Relaxed structures: CdZn3S3Te

Hydrostatic pressure was applied to CdZn3S3Te. The atoms and the lattice relaxed at each pressure.

CdZn3S3Te (P3m1), at 0.5 GPa, relaxed in HSE06:
{"group": "P3m1", "cell": {"a": 4.033, "c": 13.247}, "sites": [["Cd", "1b", "1/3", "2/3", 0.5081], ["S", "1b", "1/3", "2/3", 0.6999], ["S", "1c", "2/3", "1/3", 0.4376], ["S", "1c", "2/3", "1/3", 0.9294], ["Te", "1b", "1/3", "2/3", 0.1804], ["Zn", "1b", "1/3", "2/3", 0.9805], ["Zn", "1c", "2/3", "1/3", 0.2621], ["Zn", "1c", "2/3", "1/3", 0.7521]]}

CdZn3S3Te (P3m1), at 0.5 GPa, relaxed in PBEsol:
{"group": "P3m1", "cell": {"a": 3.981, "c": 13.111}, "sites": [["Cd", "1b", "1/3", "2/3", 0.509], ["S", "1b", "1/3", "2/3", 0.7006], ["S", "1c", "2/3", "1/3", 0.4368], ["S", "1c", "2/3", "1/3", 0.9294], ["Te", "1b", "1/3", "2/3", 0.1797], ["Zn", "1b", "1/3", "2/3", 0.9802], ["Zn", "1c", "2/3", "1/3", 0.2622], ["Zn", "1c", "2/3", "1/3", 0.7521]]}

CdZn3S3Te (P3m1), at 0.5 GPa, relaxed in r2SCAN:
{"group": "P3m1", "cell": {"a": 4.012, "c": 13.205}, "sites": [["Cd", "1b", "1/3", "2/3", 0.5087], ["S", "1b", "1/3", "2/3", 0.7007], ["S", "1c", "2/3", "1/3", 0.4363], ["S", "1c", "2/3", "1/3", 0.9294], ["Te", "1b", "1/3", "2/3", 0.1801], ["Zn", "1b", "1/3", "2/3", 0.9806], ["Zn", "1c", "2/3", "1/3", 0.2616], ["Zn", "1c", "2/3", "1/3", 0.7526]]}

CdZn3S3Te (P3m1), at 1 GPa, relaxed in HSE06:
{"group": "P3m1", "cell": {"a": 4.022, "c": 13.218}, "sites": [["Cd", "1b", "1/3", "2/3", 0.5083], ["S", "1b", "1/3", "2/3", 0.7], ["S", "1c", "2/3", "1/3", 0.4376], ["S", "1c", "2/3", "1/3", 0.9294], ["Te", "1b", "1/3", "2/3", 0.1802], ["Zn", "1b", "1/3", "2/3", 0.9804], ["Zn", "1c", "2/3", "1/3", 0.2621], ["Zn", "1c", "2/3", "1/3", 0.752]]}

CdZn3S3Te (P3m1), at 1 GPa, relaxed in PBEsol:
{"group": "P3m1", "cell": {"a": 3.97, "c": 13.084}, "sites": [["Cd", "1b", "1/3", "2/3", 0.5092], ["S", "1b", "1/3", "2/3", 0.7007], ["S", "1c", "2/3", "1/3", 0.4368], ["S", "1c", "2/3", "1/3", 0.9294], ["Te", "1b", "1/3", "2/3", 0.1795], ["Zn", "1b", "1/3", "2/3", 0.9801], ["Zn", "1c", "2/3", "1/3", 0.2622], ["Zn", "1c", "2/3", "1/3", 0.7521]]}

CdZn3S3Te (P3m1), at 1 GPa, relaxed in r2SCAN:
{"group": "P3m1", "cell": {"a": 4.001, "c": 13.177}, "sites": [["Cd", "1b", "1/3", "2/3", 0.5089], ["S", "1b", "1/3", "2/3", 0.7008], ["S", "1c", "2/3", "1/3", 0.4363], ["S", "1c", "2/3", "1/3", 0.9294], ["Te", "1b", "1/3", "2/3", 0.1799], ["Zn", "1b", "1/3", "2/3", 0.9805], ["Zn", "1c", "2/3", "1/3", 0.2617], ["Zn", "1c", "2/3", "1/3", 0.7525]]}

CdZn3S3Te (P3m1), at 2 GPa, relaxed in HSE06:
{"group": "P3m1", "cell": {"a": 4.001, "c": 13.162}, "sites": [["Cd", "1b", "1/3", "2/3", 0.5086], ["S", "1b", "1/3", "2/3", 0.7002], ["S", "1c", "2/3", "1/3", 0.4375], ["S", "1c", "2/3", "1/3", 0.9294], ["Te", "1b", "1/3", "2/3", 0.1798], ["Zn", "1b", "1/3", "2/3", 0.9802], ["Zn", "1c", "2/3", "1/3", 0.2622], ["Zn", "1c", "2/3", "1/3", 0.752]]}

CdZn3S3Te (P3m1), at 2 GPa, relaxed in PBEsol:
{"group": "P3m1", "cell": {"a": 3.949, "c": 13.033}, "sites": [["Cd", "1b", "1/3", "2/3", 0.5095], ["S", "1b", "1/3", "2/3", 0.7009], ["S", "1c", "2/3", "1/3", 0.4367], ["S", "1c", "2/3", "1/3", 0.9294], ["Te", "1b", "1/3", "2/3", 0.1791], ["Zn", "1b", "1/3", "2/3", 0.98], ["Zn", "1c", "2/3", "1/3", 0.2623], ["Zn", "1c", "2/3", "1/3", 0.752]]}

CdZn3S3Te (P3m1), at 2 GPa, relaxed in r2SCAN:
{"group": "P3m1", "cell": {"a": 3.98, "c": 13.125}, "sites": [["Cd", "1b", "1/3", "2/3", 0.5092], ["S", "1b", "1/3", "2/3", 0.701], ["S", "1c", "2/3", "1/3", 0.4362], ["S", "1c", "2/3", "1/3", 0.9295], ["Te", "1b", "1/3", "2/3", 0.1795], ["Zn", "1b", "1/3", "2/3", 0.9804], ["Zn", "1c", "2/3", "1/3", 0.2618], ["Zn", "1c", "2/3", "1/3", 0.7525]]}
